Relaxed structures: TiNb6Ga

In TiNb6Ga, every Ga atom was replaced by Al, Ge, In or Pb. Each began in the structure of TiNb6Ga, and the atoms and the lattice relaxed within its symmetry.

TiNb6Ga (Amm2), relaxed in PBEsol (VASP):
{"group": "Amm2", "cell": {"a": 3.345, "b": 9.035, "c": 9.021}, "sites": [["Ga", "2b", 0.5, 0, 0.2494], ["Nb", "2a", 0, 0, 0.5033], ["Nb", "2b", 0.5, 0, 0.7542], ["Nb", "4d", 0, 0.2473, 0.751], ["Nb", "4e", 0.5, 0.2498, 0.5021], ["Ti", "2a", 0, 0, 0.9991]]}

TiNb6Al (Amm2), relaxed in PBEsol (VASP):
{"group": "Amm2", "cell": {"a": 3.315, "b": 9.083, "c": 9.121}, "sites": [["Al", "2b", 0.5, 0, 0.2503], ["Nb", "2a", 0, 0, 0.505], ["Nb", "2b", 0.5, 0, 0.7542], ["Nb", "4d", 0, 0.2442, 0.7516], ["Nb", "4e", 0.5, 0.2486, 0.5015], ["Ti", "2a", 0, 0, 0.9966]]}

TiNb6Ge (Amm2), relaxed in PBEsol (VASP):
{"group": "Amm2", "cell": {"a": 3.352, "b": 9.007, "c": 9.017}, "sites": [["Ge", "2b", 0.5, 0, 0.248], ["Nb", "2a", 0, 0, 0.4994], ["Nb", "2b", 0.5, 0, 0.7541], ["Nb", "4d", 0, 0.25, 0.2513], ["Nb", "4e", 0.5, 0.2498, 0.0029], ["Ti", "2a", 0, 0, 0.0023]]}

TiNb6In (Amm2), relaxed in PBEsol (VASP):
{"group": "Amm2", "cell": {"a": 3.341, "b": 9.234, "c": 9.208}, "sites": [["In", "2b", 0.5, 0, 0.2476], ["Nb", "2a", 0, 0, 0.5115], ["Nb", "2b", 0.5, 0, 0.7546], ["Nb", "4d", 0, 0.2377, 0.7525], ["Nb", "4e", 0.5, 0.2482, 0.5021], ["Ti", "2a", 0, 0, 0.9894]]}

TiNb6Pb (Amm2), relaxed in PBEsol (VASP):
{"group": "Amm2", "cell": {"a": 3.38, "b": 9.267, "c": 9.221}, "sites": [["Nb", "2a", 0, 0, 0.5118], ["Nb", "2b", 0.5, 0, 0.7537], ["Nb", "4d", 0, 0.2367, 0.7532], ["Nb", "4e", 0.5, 0.249, 0.5029], ["Pb", "2b", 0.5, 0, 0.2467], ["Ti", "2a", 0, 0, 0.9878]]}

TiNb6Pb (Amm2), held on the lattice of TiNb6Ga, relaxed in r2SCAN (VASP):
{"group": "Amm2", "cell": {"a": 3.384, "b": 9.09, "c": 9.121}, "sites": [["Nb", "2a", 0, 0, 0.5094], ["Nb", "2b", 0.5, 0, 0.7544], ["Nb", "4d", 0, 0.237, 0.7529], ["Nb", "4e", 0.5, 0.2493, 0.5029], ["Pb", "2b", 0.5, 0, 0.2464], ["Ti", "2a", 0, 0, 0.9903]]}

TiNb6Pb (Amm2), held on the lattice of TiNb6Ga, relaxed in PBEsol (VASP):
{"group": "Amm2", "cell": {"a": 3.345, "b": 9.033, "c": 9.023}, "sites": [["Nb", "2a", 0, 0, 0.5104], ["Nb", "2b", 0.5, 0, 0.7541], ["Nb", "4d", 0, 0.2374, 0.7531], ["Nb", "4e", 0.5, 0.2499, 0.503], ["Pb", "2b", 0.5, 0, 0.2461], ["Ti", "2a", 0, 0, 0.9894]]}
